Relaxed structures from a DFT study of 2H-WSe2 (P63/mmc) with Ta on 4.17% of the W sites (6.7×10²⁰ cm⁻³); bulk layered crystal, periodic array of neutral dopants, at the undoped r2SCAN+rVV10 lattice

They can include metastable forms, forms that only their symmetry keeps from distorting, and reference structures, such as a clean host or a free molecule. Many lattices were held, and may come from another functional.

A doped cell (48 Se, 1 Ta and 23 W atoms), relaxed in r2SCAN+rVV10 on the undoped crystal's lattice:
72
Lattice="-9.9001 -5.7158 0 -9.9001 5.7158 0 0 0 -13.1509" pbc="T T T"
Se -11.543 -4.737 -11.545
Se -13.193 -1.903 -11.533
Se -9.892 -1.903 -11.533
Se -6.601 -1.915 -11.533
Se -18.146 0.945 -11.529
Se -14.849 0.942 -11.533
Se -8.236 0.942 -11.533
Se -4.94 0.945 -11.529
Se -11.543 0.95 -11.529
Se -13.22 3.789 -11.545
Se -9.865 3.789 -11.545
Se -6.585 3.801 -11.533
W -13.197 -3.801 -9.865
W -9.889 -3.801 -9.865
W -18.127 -0.962 -9.865
W -14.842 -0.959 -9.865
W -11.543 -0.953 -9.865
W -8.243 -0.959 -9.865
W -4.959 -0.963 -9.864
W -16.497 1.896 -9.865
W -13.204 1.888 -9.864
W -9.881 1.888 -9.864
W -6.588 1.896 -9.865
Ta -11.543 4.758 -9.865
Se -11.543 -4.737 -8.184
Se -13.193 -1.903 -8.196
Se -9.892 -1.903 -8.196
Se -6.601 -1.915 -8.196
Se -18.146 0.945 -8.2
Se -14.849 0.942 -8.196
Se -8.236 0.941 -8.196
Se -4.94 0.945 -8.2
Se -11.543 0.95 -8.2
Se -13.22 3.789 -8.184
Se -9.865 3.789 -8.184
Se -6.585 3.801 -8.197
Se -9.9 -3.811 -4.958
Se -6.6 -3.81 -4.958
Se -14.85 -0.952 -4.957
Se -11.55 -0.953 -4.958
Se -8.25 -0.952 -4.957
Se -4.95 -0.952 -4.958
Se -1.65 -0.952 -4.959
Se -13.2 1.906 -4.958
Se -9.9 1.906 -4.958
Se -6.6 1.906 -4.958
Se -3.3 1.905 -4.958
Se -8.25 4.763 -4.958
W -8.25 -4.763 -3.289
W -13.2 -1.905 -3.289
W -9.9 -1.906 -3.289
W -6.6 -1.905 -3.289
W -3.3 -1.905 -3.289
W -14.85 0.953 -3.289
W -11.55 0.953 -3.289
W -8.25 0.953 -3.289
W -4.95 0.953 -3.289
W -1.65 0.953 -3.289
W -9.9 3.811 -3.289
W -6.601 3.811 -3.289
Se -9.9 -3.811 -1.621
Se -6.6 -3.81 -1.621
Se -14.85 -0.952 -1.621
Se -11.55 -0.953 -1.621
Se -8.25 -0.953 -1.621
Se -4.95 -0.952 -1.621
Se -1.65 -0.952 -1.62
Se -13.2 1.906 -1.621
Se -9.9 1.906 -1.621
Se -6.6 1.906 -1.621
Se -3.3 1.905 -1.621
Se -8.25 4.764 -1.621
